Relaxed structures: ZnGa2S4

The crystal structure of ZnGa2S4 was changed from I-4 to I-42m, R-3m, Fd-3m or P-42m. The composition was held, and the atoms and the lattice relaxed within each structure's symmetry.

ZnGa2S4 (I-4), relaxed in PBE+D3(BJ) (VASP):
{"group": "I-4", "cell": {"a": 5.264, "c": 10.351}, "sites": [["Ga", "2a", 0, 0, 0], ["Ga", "2d", 0, 0.5, 0.75], ["S", "8g", 0.2348, 0.7576, 0.6172], ["Zn", "2c", 0, 0.5, 0.25]]}

ZnGa2S4 (I-42m), relaxed in PBE+D3(BJ) (VASP):
{"group": "I-42m", "cell": {"a": 5.167, "c": 10.665}, "sites": [["Ga", "4d", 0, 0.5, 0.25], ["S", "8i", 0.233, 0.233, 0.8802], ["Zn", "2b", 0, 0, 0.5]]}

ZnGa2S4 (Fd-3m), relaxed in PBE+D3(BJ) (VASP):
{"group": "Fd-3m", "origin": 2, "cell": {"a": 10.117}, "sites": [["Ga", "16d", 0, 0, 0.5], ["S", "32e", 0.0081, 0.0081, 0.7419], ["Zn", "8a", 0.125, 0.125, 0.125]]}

ZnGa2S4 (P-42m), relaxed in PBE+D3(BJ) (VASP):
{"group": "P-42m", "cell": {"a": 5.17, "c": 5.331}, "sites": [["Ga", "2f", 0, 0.5, 0.5], ["S", "4n", 0.2666, 0.2666, 0.2396], ["Zn", "1a", 0, 0, 0]]}
